Relaxed structures: NbSn3S8

In a sheet of NbSn3S8, one Nb atom in 4 was replaced by Zr, Sb or Ta. All runs used one cell of 48 atoms, in which the atoms and the in-plane lattice relaxed.

Zr substituting for Nb in a sheet of NbSn3S8, 1 in 4, relaxed in r2SCAN:
48
Lattice="7.2353 12.8618 0 -14.4705 0 0 0 0 16.0515" pbc="T T F"
S -10.859 2.121 6.537
S -7.235 2.094 6.521
S -3.611 2.121 6.537
S 0 2.15 6.55
S -9.022 5.405 6.597
S -5.449 5.405 6.597
S -1.894 5.397 6.599
S 1.894 5.397 6.599
S -3.642 8.487 6.636
S 3.642 8.487 6.636
S 0 8.574 6.573
S -5.434 11.801 6.57
S -1.819 11.782 6.562
S 1.819 11.782 6.562
S 5.434 11.801 6.57
S -7.235 8.477 6.659
Sn -10.853 0 8.026
Sn -3.618 0 8.026
Sn 0 0.024 8.029
Sn -12.658 3.213 8.012
Sn -9.039 3.174 7.978
Sn -5.432 3.174 7.978
Sn -1.813 3.213 8.012
Nb -10.784 6.431 8.026
Nb -7.235 6.431 8.026
Nb -3.687 6.431 8.026
Zr 0 6.431 8.026
Sn -1.813 9.649 8.039
Sn 1.813 9.649 8.039
Sn 0 12.838 8.022
Sn -5.432 9.688 8.073
Sn 5.432 9.688 8.073
S -10.829 4.375 9.415
S -7.235 4.384 9.392
S -3.642 4.375 9.415
S -12.652 1.08 9.49
S -9.037 1.061 9.482
S -5.434 1.061 9.482
S -1.819 1.08 9.49
S 0 4.288 9.479
S -9.022 7.457 9.455
S -5.449 7.457 9.455
S -1.894 7.465 9.452
S 1.894 7.465 9.452
S -3.611 10.741 9.515
S 0 10.712 9.502
S 3.611 10.741 9.515
S -7.235 10.767 9.531

Zr substituting for Nb in a sheet of NbSn3S8, 1 in 4, relaxed in PBEsol:
48
Lattice="7.1595 12.7919 0 -14.3189 0 0 0 0 16.0515" pbc="T T F"
S -10.749 2.107 6.527
S -7.159 2.079 6.509
S -3.57 2.107 6.527
S 0 2.138 6.542
S -1.8 11.719 6.544
S 1.8 11.719 6.544
S -8.925 5.384 6.597
S -5.394 5.384 6.597
S -1.878 5.377 6.598
S 1.878 5.377 6.598
S -3.609 8.424 6.627
S 3.609 8.424 6.627
S 0 8.507 6.558
S -5.378 11.738 6.555
S 5.378 11.738 6.555
S -7.159 8.417 6.65
Sn -10.739 0 8.026
Sn -3.58 0 8.026
Sn 0 0.026 8.03
Sn -12.526 3.197 8.021
Sn -8.944 3.154 7.982
Sn -5.375 3.154 7.982
Sn -1.793 3.197 8.021
Nb -10.672 6.396 8.026
Nb -7.159 6.396 8.026
Nb -3.647 6.396 8.026
Zr 0 6.396 8.026
Sn -1.793 9.595 8.031
Sn 1.793 9.595 8.031
Sn 0 12.766 8.021
Sn -5.375 9.638 8.069
Sn 5.375 9.638 8.069
S -10.71 4.368 9.424
S -7.159 4.375 9.401
S -3.609 4.368 9.424
S -12.519 1.073 9.507
S -8.941 1.054 9.496
S -5.378 1.054 9.496
S -1.8 1.073 9.507
S 0 4.285 9.494
S -8.925 7.408 9.454
S -5.394 7.408 9.454
S -1.878 7.415 9.453
S 1.878 7.415 9.453
S -7.159 10.713 9.542
S -3.57 10.685 9.525
S 0 10.654 9.51
S 3.57 10.685 9.525

Sb substituting for Nb in a sheet of NbSn3S8, 1 in 4, relaxed in r2SCAN:
48
Lattice="7.2192 12.8229 0 -14.4385 0 0 0 0 16.0515" pbc="T T F"
S -7.219 2.018 6.532
S -10.816 2.125 6.531
S -3.622 2.125 6.531
S 0 2.192 6.527
S -8.954 5.32 6.543
S -5.485 5.32 6.543
S -1.91 5.438 6.624
S 1.91 5.438 6.624
S -3.667 8.456 6.634
S 0 8.544 6.568
S 3.667 8.456 6.634
S -1.819 11.689 6.58
S 1.819 11.689 6.58
S -5.419 11.806 6.551
S 5.419 11.806 6.551
S -7.219 8.48 6.666
Sn -10.829 0 8.026
Sn -3.61 0 8.026
Sn 0 0.08 8.012
Sn -9.002 3.125 8.001
Sn -5.437 3.125 8.001
Sn -1.83 3.257 7.976
Sn 1.83 3.257 7.976
Nb -10.493 6.411 8.026
Nb -7.219 6.411 8.026
Nb -3.945 6.411 8.026
Sb 0 6.411 8.026
Sn 0 12.743 8.039
Sn -1.83 9.566 8.076
Sn 1.83 9.566 8.076
Sn -5.437 9.697 8.051
Sn 5.437 9.697 8.051
S -7.219 4.343 9.386
S -10.771 4.367 9.418
S -3.667 4.367 9.418
S -1.91 7.385 9.427
S 1.91 7.385 9.427
S -9.019 1.017 9.5
S -5.419 1.017 9.5
S -12.62 1.134 9.471
S -1.819 1.134 9.471
S 0 4.279 9.484
S -8.954 7.503 9.508
S -5.485 7.503 9.508
S 0 10.631 9.524
S -3.622 10.698 9.52
S 3.622 10.698 9.52
S -7.219 10.805 9.519

Sb substituting for Nb in a sheet of NbSn3S8, 1 in 4, relaxed in PBEsol:
48
Lattice="7.1616 12.7418 0 -14.3232 0 0 0 0 16.0515" pbc="T T F"
S -7.162 1.999 6.545
S -10.72 2.113 6.524
S -3.603 2.113 6.524
S 0 2.185 6.497
S -8.866 5.283 6.548
S -5.457 5.283 6.548
S -5.371 11.737 6.521
S 5.371 11.737 6.521
S -1.932 5.42 6.621
S 1.932 5.42 6.621
S -7.162 8.402 6.646
S -3.635 8.382 6.623
S 3.635 8.382 6.623
S 0 8.507 6.56
S -1.801 11.612 6.58
S 1.801 11.612 6.58
Sn -10.742 0 8.026
Sn -3.581 0 8.026
Sn 0 0.086 7.989
Sn -8.93 3.102 8.025
Sn -5.393 3.102 8.025
Sn -1.815 3.24 7.966
Sn 1.815 3.24 7.966
Nb -10.406 6.371 8.026
Nb -7.162 6.371 8.026
Nb -3.918 6.371 8.026
Sb 0 6.371 8.026
Sn -5.393 9.64 8.027
Sn 5.393 9.64 8.027
Sn -1.815 9.501 8.085
Sn 1.815 9.501 8.085
Sn 0 12.656 8.062
S -7.162 4.34 9.406
S -10.689 4.36 9.429
S -3.635 4.36 9.429
S -1.932 7.322 9.43
S 1.932 7.322 9.43
S -8.952 1.005 9.53
S -5.371 1.005 9.53
S -12.523 1.13 9.471
S -1.801 1.13 9.471
S 0 4.235 9.491
S -8.866 7.459 9.504
S -5.457 7.459 9.504
S -3.603 10.629 9.528
S 3.603 10.629 9.528
S -7.162 10.742 9.506
S 0 10.557 9.554

Ta substituting for Nb in a sheet of NbSn3S8, 1 in 4, relaxed in r2SCAN:
48
Lattice="7.1954 12.8765 0 -14.3909 0 0 0 0 16.0515" pbc="T T F"
S -10.795 2.107 6.51
S -7.195 2.094 6.508
S -3.596 2.107 6.51
S 0 2.127 6.519
S -8.991 5.41 6.589
S -5.4 5.41 6.589
S -1.787 5.439 6.607
S 1.787 5.439 6.607
S 0 8.465 6.642
S -5.401 11.802 6.575
S -1.801 11.778 6.572
S 1.801 11.778 6.572
S 5.401 11.802 6.575
S -7.195 8.492 6.666
S -3.606 8.489 6.661
S 3.606 8.489 6.661
Sn -10.793 0 8.026
Sn -3.598 0 8.026
Sn 0 0.016 8.032
Sn -12.588 3.212 7.963
Sn -8.992 3.182 7.961
Sn -5.399 3.182 7.961
Sn -1.803 3.212 7.963
Nb -10.734 6.438 8.026
Nb -7.195 6.438 8.026
Nb -3.657 6.438 8.026
Ta 0 6.438 8.026
Sn 0 12.861 8.02
Sn -5.399 9.694 8.09
Sn -1.803 9.665 8.089
Sn 1.803 9.665 8.089
Sn 5.399 9.694 8.09
S -10.785 4.388 9.39
S -7.195 4.385 9.386
S -3.606 4.388 9.39
S 0 4.412 9.41
S -1.787 7.437 9.445
S 1.787 7.437 9.445
S -12.589 1.099 9.48
S -8.99 1.074 9.477
S -5.401 1.074 9.477
S -1.801 1.099 9.48
S -8.991 7.466 9.463
S -5.4 7.466 9.463
S 0 10.749 9.533
S -7.195 10.782 9.543
S -3.596 10.769 9.541
S 3.596 10.769 9.541

Ta substituting for Nb in a sheet of NbSn3S8, 1 in 4, relaxed in PBEsol:
48
Lattice="7.1177 12.8148 0 -14.2354 0 0 0 0 16.0515" pbc="T T F"
S -10.675 2.094 6.501
S -7.118 2.083 6.505
S -3.561 2.094 6.501
S 0 2.112 6.502
S -8.893 5.391 6.594
S -5.342 5.391 6.594
S -1.775 5.422 6.605
S 1.775 5.422 6.605
S -7.118 8.432 6.65
S -3.565 8.432 6.648
S 0 8.414 6.635
S 3.565 8.432 6.648
S -5.341 11.745 6.554
S -1.78 11.724 6.56
S 1.78 11.724 6.56
S 5.341 11.745 6.554
Sn -10.677 0 8.026
Sn -3.559 0 8.026
Sn 0 0.014 8.024
Sn -12.453 3.192 7.966
Sn -8.895 3.167 7.974
Sn -5.34 3.167 7.974
Sn -1.783 3.192 7.966
Nb -10.629 6.407 8.026
Nb -7.118 6.407 8.026
Nb -3.606 6.407 8.026
Ta 0 6.407 8.026
Sn 0 12.801 8.027
Sn -5.34 9.648 8.078
Sn -1.783 9.623 8.086
Sn 1.783 9.623 8.086
Sn 5.34 9.648 8.078
S -10.671 4.383 9.403
S -7.118 4.383 9.402
S -3.565 4.383 9.403
S 0 4.401 9.417
S -1.775 7.393 9.446
S 1.775 7.393 9.446
S -12.455 1.091 9.492
S -8.895 1.07 9.497
S -5.341 1.07 9.497
S -1.78 1.091 9.492
S -8.893 7.424 9.458
S -5.342 7.424 9.458
S -7.118 10.732 9.546
S 0 10.703 9.549
S -3.561 10.721 9.55
S 3.561 10.721 9.55
